Relaxed structures: SrS

Biaxial strain was applied to SrS in the (110) plane. Positive strain is tensile. The atoms and the rest of the lattice relaxed, so that the only stress is the imposed one.

SrS (Fm-3m), +1.2% biaxial strain in the (110) plane, relaxed in PBE (VASP):
{"group": "Immm", "cell": {"a": 4.255, "b": 4.338, "c": 6.135}, "sites": [["S", "2c", 0, 0, 0.5], ["Sr", "2a", 0, 0, 0]]}

SrS (Fm-3m), +2.4% biaxial strain in the (110) plane, relaxed in PBE (VASP):
{"group": "Immm", "cell": {"a": 4.225, "b": 4.389, "c": 6.207}, "sites": [["S", "2c", 0, 0, 0.5], ["Sr", "2a", 0, 0, 0]]}

SrS (Fm-3m), +3.6% biaxial strain in the (110) plane, relaxed in PBE (VASP):
{"group": "Immm", "cell": {"a": 4.198, "b": 4.441, "c": 6.28}, "sites": [["S", "2c", 0, 0, 0.5], ["Sr", "2a", 0, 0, 0]]}

SrS (Fm-3m), +3.6% biaxial strain in the (110) plane, other dimensions held, relaxed in PBE (VASP):
{"group": "Immm", "cell": {"a": 4.286, "b": 4.441, "c": 6.28}, "sites": [["S", "2c", 0, 0, 0.5], ["Sr", "2a", 0, 0, 0]]}
